Relaxed structures: Cd5Hg2Se7

In Cd5Hg2Se7, every Cd atom was replaced by Mg or Zn. Each began in the structure of Cd5Hg2Se7, and the atoms and the lattice relaxed within its symmetry.

Cd5Hg2Se7 (R3m), relaxed in HSE06 (VASP):
{"group": "R3m", "cell": {"a": 4.353, "c": 74.602}, "sites": [["Cd", "3a", 0, 0, 0.143], ["Cd", "3a", 0, 0, 0.2855], ["Cd", "3a", 0, 0, 0.5713], ["Cd", "3a", 0, 0, 0.7142], ["Cd", "3a", 0, 0, 0.8572], ["Hg", "3a", 0, 0, 0.4288], ["Hg", "3a", 0, 0, 0], ["Se", "3a", 0, 0, 0.0358], ["Se", "3a", 0, 0, 0.1787], ["Se", "3a", 0, 0, 0.3212], ["Se", "3a", 0, 0, 0.4646], ["Se", "3a", 0, 0, 0.607], ["Se", "3a", 0, 0, 0.7499], ["Se", "3a", 0, 0, 0.8929]]}

Mg5Hg2Se7 (R3m), relaxed in PBEsol (VASP):
{"group": "R3m", "cell": {"a": 4.254, "c": 72.273}, "sites": [["Hg", "3a", 0, 0, 0.4296], ["Hg", "3a", 0, 0, 0.9999], ["Mg", "3a", 0, 0, 0.1436], ["Mg", "3a", 0, 0, 0.2842], ["Mg", "3a", 0, 0, 0.5708], ["Mg", "3a", 0, 0, 0.7138], ["Mg", "3a", 0, 0, 0.8573], ["Se", "3a", 0, 0, 0.0366], ["Se", "3a", 0, 0, 0.1793], ["Se", "3a", 0, 0, 0.3199], ["Se", "3a", 0, 0, 0.4662], ["Se", "3a", 0, 0, 0.6064], ["Se", "3a", 0, 0, 0.7495], ["Se", "3a", 0, 0, 0.8929]]}

Mg5Hg2Se7 (R3m), relaxed in r2SCAN (VASP):
{"group": "R3m", "cell": {"a": 4.258, "c": 72.635}, "sites": [["Hg", "3a", 0, 0, 0.0001], ["Hg", "3a", 0, 0, 0.5702], ["Mg", "3a", 0, 0, 0.1426], ["Mg", "3a", 0, 0, 0.2862], ["Mg", "3a", 0, 0, 0.4292], ["Mg", "3a", 0, 0, 0.716], ["Mg", "3a", 0, 0, 0.8561], ["Se", "3a", 0, 0, 0.1072], ["Se", "3a", 0, 0, 0.2507], ["Se", "3a", 0, 0, 0.3938], ["Se", "3a", 0, 0, 0.5334], ["Se", "3a", 0, 0, 0.6806], ["Se", "3a", 0, 0, 0.8206], ["Se", "3a", 0, 0, 0.9633]]}

Zn5Hg2Se7 (R3m), relaxed in PBEsol (VASP):
{"group": "R3m", "cell": {"a": 4.076, "c": 70.551}, "sites": [["Hg", "3a", 0, 0, 0.0004], ["Hg", "3a", 0, 0, 0.5687], ["Se", "3a", 0, 0, 0.1073], ["Se", "3a", 0, 0, 0.2515], ["Se", "3a", 0, 0, 0.3951], ["Se", "3a", 0, 0, 0.5316], ["Se", "3a", 0, 0, 0.6832], ["Se", "3a", 0, 0, 0.8195], ["Se", "3a", 0, 0, 0.9633], ["Zn", "3a", 0, 0, 0.1419], ["Zn", "3a", 0, 0, 0.286], ["Zn", "3a", 0, 0, 0.4297], ["Zn", "3a", 0, 0, 0.7176], ["Zn", "3a", 0, 0, 0.8541]]}

Zn5Hg2Se7 (R3m), relaxed in r2SCAN (VASP):
{"group": "R3m", "cell": {"a": 4.095, "c": 71.027}, "sites": [["Hg", "3a", 0, 0, 0.0004], ["Hg", "3a", 0, 0, 0.5686], ["Se", "3a", 0, 0, 0.1074], ["Se", "3a", 0, 0, 0.2515], ["Se", "3a", 0, 0, 0.3952], ["Se", "3a", 0, 0, 0.5315], ["Se", "3a", 0, 0, 0.6834], ["Se", "3a", 0, 0, 0.8195], ["Se", "3a", 0, 0, 0.9633], ["Zn", "3a", 0, 0, 0.1419], ["Zn", "3a", 0, 0, 0.2859], ["Zn", "3a", 0, 0, 0.4297], ["Zn", "3a", 0, 0, 0.7177], ["Zn", "3a", 0, 0, 0.854]]}

Mg5Hg2Se7 (R3m), held on the lattice of Cd5Hg2Se7, relaxed in HSE06 (VASP):
{"group": "R3m", "cell": {"a": 4.353, "c": 74.602}, "sites": [["Hg", "3a", 0, 0, 0.0002], ["Hg", "3a", 0, 0, 0.5705], ["Mg", "3a", 0, 0, 0.1426], ["Mg", "3a", 0, 0, 0.286], ["Mg", "3a", 0, 0, 0.4291], ["Mg", "3a", 0, 0, 0.7156], ["Mg", "3a", 0, 0, 0.8562], ["Se", "3a", 0, 0, 0.1072], ["Se", "3a", 0, 0, 0.2505], ["Se", "3a", 0, 0, 0.3937], ["Se", "3a", 0, 0, 0.5339], ["Se", "3a", 0, 0, 0.6802], ["Se", "3a", 0, 0, 0.8208], ["Se", "3a", 0, 0, 0.9636]]}

Mg5Hg2Se7 (R3m), held on the lattice of Cd5Hg2Se7, relaxed in PBEsol (VASP):
{"group": "R3m", "cell": {"a": 4.321, "c": 73.924}, "sites": [["Hg", "3a", 0, 0, 0.4295], ["Hg", "3a", 0, 0, 0.9999], ["Mg", "3a", 0, 0, 0.1436], ["Mg", "3a", 0, 0, 0.2845], ["Mg", "3a", 0, 0, 0.5709], ["Mg", "3a", 0, 0, 0.7139], ["Mg", "3a", 0, 0, 0.8573], ["Se", "3a", 0, 0, 0.0364], ["Se", "3a", 0, 0, 0.1792], ["Se", "3a", 0, 0, 0.32], ["Se", "3a", 0, 0, 0.4659], ["Se", "3a", 0, 0, 0.6065], ["Se", "3a", 0, 0, 0.7496], ["Se", "3a", 0, 0, 0.8928]]}

Mg5Hg2Se7 (R3m), held on the lattice of Cd5Hg2Se7, relaxed in r2SCAN (VASP):
{"group": "R3m", "cell": {"a": 4.354, "c": 74.517}, "sites": [["Hg", "3a", 0, 0, 0.0001], ["Hg", "3a", 0, 0, 0.5703], ["Mg", "3a", 0, 0, 0.1426], ["Mg", "3a", 0, 0, 0.286], ["Mg", "3a", 0, 0, 0.4292], ["Mg", "3a", 0, 0, 0.7158], ["Mg", "3a", 0, 0, 0.8561], ["Se", "3a", 0, 0, 0.1072], ["Se", "3a", 0, 0, 0.2506], ["Se", "3a", 0, 0, 0.3938], ["Se", "3a", 0, 0, 0.5337], ["Se", "3a", 0, 0, 0.6804], ["Se", "3a", 0, 0, 0.8207], ["Se", "3a", 0, 0, 0.9635]]}
